Crystal record: InScMn2O6 (P-3m1)

This crystal was derived from YScMn2O6 (P-3m1; itself made from YMnO3 by substitution) by replacing Y by Lu, then replacing Lu by In.

How was it computed?
The geometry is from PBEsol (VASP, 520 eV cutoff) under symmetry constraints. Single-point runs followed with LAK (VASP). Values from the machine-learned potential MACE-MPA-0 follow a separate relaxation.

Computing times, on virtual CPUs of a shared server
Method | k-points | One run
PBEsol (VASP) | 11×11×3 | 1.9 min on 6 CPUs
LAK (VASP) | 11×11×3 | 12 min on 4 CPUs
MACE-MPA-0 | n/a | under 1 s on 1 CPU
One run is the wall time to compute the 10-atom cell from scratch, at fixed geometry with those k-points, plus any analysis of its bands, orbitals and charges, which differs between methods.

A machine-learned potential finds that this structure, once disturbed, distorts and gains at least 13 meV per atom. The density of states is a broadened average over interpolated bands, and can be 20% or more from the value at the Fermi level itself. PBEsol often misses the gap of magnetic compounds like this one. The formation energy's elemental references include antiferromagnetic fcc Mn. The spins were started parallel, and another order may lie lower.

What does the calculation predict?
Formation energy (eV/atom): PBEsol gives −2.173
Spin moment per atom (μB): PBEsol gives 0.74, LAK gives 0.80
Volume per atom (Å³): PBEsol gives 11.19, MACE-MPA-0 gives 11.97
Bulk modulus (GPa): MACE-MPA-0 gives 162
Density of states at E_F (states/eV per atom): PBEsol gives 0.14, LAK gives 0.08

It has no band gap in PBEsol, and the states at the Fermi level are mainly Mn d.

What is known of its stability?
At 0 K, MACE-MPA-0 finds it unstable, with imaginary vibration in a supercell of 40 atoms (down to 136i cm⁻¹).

Where are the atoms?
data_InScMn2O6
_symmetry_space_group_name_H-M 'P-3m1'
_symmetry_Int_Tables_number 164
_cell_length_a 3.35
_cell_length_b 3.35
_cell_length_c 11.509
_cell_angle_alpha 90
_cell_angle_beta 90
_cell_angle_gamma 120
loop_
_atom_site_label
_atom_site_fract_x
_atom_site_fract_y
_atom_site_fract_z
O1 0.3333 0.6667 0.4201
O2 0.3333 0.6667 0.0897
O3 0 0 0.2592
Sc1 0 0 0.5
Mn1 0.3333 0.6667 0.2566
In1 0 0 0